Relaxed structures: VCu3O6

Films of VCu3O6 were cut with (100) or (110) faces. Each has the bulk's composition, and bare surfaces. Indices refer to the conventional cell of the ordered crystal (Cmc21). The in-plane lattice was held at the bulk's, and all atoms relaxed.

VCu3O6 (Cmc21), spin-polarized, relaxed in PBEsol:
{"group": "Cmc2_1", "cell": {"a": 7.89, "b": 11.948, "c": 5.316}, "sites": [["Cu", "4a", 0, 0.008, 0.9993], ["Cu", "8b", 0.1813, 0.3931, 0.871], ["O", "4a", 0, 0.3412, 0.0778], ["O", "4a", 0, 0.4177, 0.6149], ["O", "8b", 0.1596, 0.0033, 0.2501], ["O", "8b", 0.1704, 0.2242, 0.4557], ["V", "4a", 0, 0.3023, 0.4]]}

VCu3O6 (Cmc21), spin-polarized, relaxed in HSE06:
{"group": "Cmc2_1", "cell": {"a": 7.975, "b": 12.233, "c": 5.312}, "sites": [["Cu", "4a", 0, 0.0051, 0.0043], ["Cu", "8b", 0.1814, 0.3881, 0.8652], ["O", "4a", 0, 0.3407, 0.0785], ["O", "4a", 0, 0.4124, 0.6106], ["O", "8b", 0.1538, 0.0067, 0.2556], ["O", "8b", 0.1666, 0.2262, 0.4564], ["V", "4a", 0, 0.3012, 0.3974]]}

The (100) surface of VCu3O6 (Cmc21), 7.9 Å film, spin-polarized, relaxed in r2SCAN:
40
Lattice="5.306 0 0 0 11.8815 0 0 0 19.8062" pbc="T T F"
O 4.394 5.375 6.656
O 1.741 6.506 6.656
O 2.743 3.132 6.996
O 0.09 8.75 6.996
Cu 4.561 3.572 7.163
Cu 1.908 8.31 7.163
O 0.189 2.06 7.768
Cu 0.406 5.94 7.812
Cu 3.059 5.941 7.812
O 2.842 9.821 7.768
V 1.892 2.337 8.235
V 4.545 9.544 8.235
O 2.666 0.808 8.506
O 0.013 11.073 8.506
O 4.374 5.649 9.029
O 1.721 6.232 9.029
Cu 4.718 0.901 9.247
Cu 2.065 10.981 9.247
O 1.89 3.405 9.534
O 4.543 8.477 9.534
O 4.543 2.536 10.272
O 1.89 9.345 10.272
Cu 2.065 5.04 10.56
Cu 4.718 6.841 10.56
O 1.721 0.292 10.777
O 4.374 11.59 10.777
O 0.013 5.132 11.3
O 2.666 6.749 11.3
V 4.545 3.604 11.571
V 1.892 8.278 11.571
Cu 0.406 -0.001 11.995
Cu 3.059 0.001 11.995
O 2.842 3.88 12.038
O 0.189 8.001 12.038
Cu 1.908 2.369 12.643
Cu 4.561 9.512 12.643
O 0.09 2.809 12.81
O 2.743 9.073 12.81
O 1.741 0.565 13.15
O 4.394 11.316 13.15

The (100) surface of VCu3O6 (Cmc21), 7.9 Å film, spin-polarized, relaxed in PBEsol (doubtful):
40
Lattice="5.3164 0 0 0 11.9477 0 0 0 19.8062" pbc="T T F"
O 4.468 5.341 6.701
O 1.81 6.607 6.701
O 2.709 3.134 7.098
O 0.051 8.814 7.098
Cu 4.567 3.554 7.257
Cu 1.909 8.394 7.257
O 0.178 2.025 7.829
Cu 0.479 5.933 7.822
Cu 3.137 6.014 7.822
O 2.836 9.923 7.829
V 1.867 2.347 8.32
V 4.525 9.601 8.32
O 2.65 0.786 8.535
O 5.308 11.162 8.535
O 4.442 5.712 9.06
O 1.784 6.236 9.06
Cu 4.748 0.894 9.269
Cu 2.09 11.054 9.269
O 1.778 3.43 9.635
O 4.436 8.518 9.635
O 4.436 2.544 10.171
O 1.778 9.404 10.171
Cu 2.09 5.08 10.537
Cu 4.748 6.867 10.537
O 1.784 0.262 10.746
O 4.442 11.685 10.746
O 5.308 5.188 11.271
O 2.65 6.76 11.271
V 4.525 3.627 11.486
V 1.867 8.321 11.486
Cu 3.137 0.041 11.984
O 2.836 3.949 11.978
O 0.178 7.999 11.978
Cu 0.479 11.907 11.984
Cu 1.909 2.42 12.549
Cu 4.567 9.528 12.549
O 0.051 2.84 12.708
O 2.709 9.108 12.708
O 1.81 0.633 13.106
O 4.468 11.314 13.106

The (100) surface of VCu3O6 (Cmc21), 7.9 Å film, spin-polarized, relaxed in HSE06:
40
Lattice="5.3125 0 0 0 12.2351 0 0 0 19.8062" pbc="T T F"
O 4.417 5.518 6.644
O 1.76 6.717 6.644
O 2.754 3.137 6.97
O 0.098 9.098 6.97
Cu 4.544 3.659 7.123
Cu 1.888 8.577 7.123
O 0.187 2.16 7.785
Cu 0.425 6.127 7.775
Cu 3.082 6.108 7.775
O 2.844 10.075 7.785
V 1.896 2.4 8.226
V 4.552 9.836 8.226
O 2.599 0.869 8.55
O 5.255 11.366 8.55
O 4.403 5.854 8.973
O 1.747 6.381 8.973
Cu 4.712 0.944 9.262
Cu 2.056 11.291 9.262
O 1.928 3.506 9.47
O 4.584 8.73 9.47
O 4.584 2.612 10.336
O 1.928 9.623 10.336
Cu 2.056 5.174 10.544
Cu 4.712 7.061 10.544
O 1.747 0.263 10.833
O 4.403 11.972 10.833
O 5.255 5.249 11.257
O 2.599 6.986 11.257
V 4.552 3.718 11.58
V 1.896 8.517 11.58
Cu 0.425 0.01 12.031
O 2.844 3.958 12.021
O 0.187 8.278 12.021
Cu 3.082 12.225 12.031
Cu 1.888 2.459 12.683
Cu 4.544 9.776 12.683
O 0.098 2.981 12.836
O 2.754 9.254 12.836
O 1.76 0.6 13.162
O 4.417 11.635 13.162

The (110) surface of VCu3O6 (Cmc21), 13.2 Å film, spin-polarized, relaxed in r2SCAN:
40
Lattice="7.1414 0 0 0 5.306 0 0 0 25.1873" pbc="T T F"
O 1.466 4.951 6.507
O 5.391 0.221 6.698
Cu 3.365 5.045 6.817
O 6.641 3.014 7.05
V 7.002 4.646 7.167
Cu 5.439 1.757 7.907
O 3.58 1.376 8.383
O 3.599 4.068 8.426
O 0.023 5.074 8.781
Cu 2.776 2.719 9.334
Cu 2.902 0.064 9.481
O 5.881 2.446 9.611
O 2.098 1.401 10.408
O 2.092 4.028 10.412
Cu 0.29 4.574 10.588
V 5.82 2.132 11.242
O 6.127 0.398 11.448
O 4.292 2.484 11.8
O 6.963 3.266 12.021
Cu 2.478 2 12.152
Cu 5.934 4.653 13.035
O 1.449 0.613 13.166
O 4.121 5.137 13.387
O 2.285 3.051 13.74
V 2.592 4.785 13.946
Cu 0.981 1.921 14.599
O 6.32 1.375 14.775
O 6.314 4.054 14.779
O 2.531 5.099 15.576
Cu 5.51 2.717 15.706
Cu 5.636 0.066 15.853
O 1.247 2.421 16.406
O 4.813 1.415 16.761
O 4.832 4.029 16.804
Cu 2.974 4.41 17.281
V 1.41 1.993 18.02
O 1.772 0.361 18.138
Cu 5.048 2.392 18.37
O 3.022 2.874 18.489
O 6.946 2.298 18.681

The (110) surface of VCu3O6 (Cmc21), 13.2 Å film, spin-polarized, relaxed in PBEsol:
40
Lattice="7.159 0 0 0 5.3164 0 0 0 25.1873" pbc="T T F"
O 1.386 4.993 6.514
O 5.367 0.253 6.719
Cu 3.259 5.086 6.85
O 6.581 3.044 7.048
V 6.95 4.678 7.19
Cu 5.421 1.775 7.909
O 3.59 1.352 8.39
O 3.559 4.048 8.406
O 7.139 5.076 8.814
Cu 2.757 2.697 9.333
Cu 2.905 0.033 9.496
O 5.866 2.434 9.607
O 2.116 1.373 10.436
O 2.06 4.011 10.415
Cu 0.283 4.589 10.593
V 5.827 2.141 11.246
O 6.159 0.414 11.468
O 4.296 2.473 11.818
O 6.964 3.3 12.014
Cu 2.496 2.002 12.152
Cu 5.937 4.661 13.035
O 1.469 0.641 13.174
O 4.137 5.132 13.369
O 2.274 3.072 13.719
V 2.605 4.799 13.942
Cu 0.991 1.931 14.594
O 6.373 1.353 14.772
O 6.317 4.032 14.751
O 2.567 5.092 15.58
Cu 5.528 2.691 15.691
Cu 5.676 0.039 15.854
O 1.294 2.418 16.374
O 4.874 1.39 16.782
O 4.842 4.01 16.797
Cu 3.012 4.433 17.278
V 1.483 2.02 17.997
O 1.852 0.385 18.139
Cu 5.174 2.428 18.337
O 3.066 2.911 18.468
O 7.047 2.335 18.674
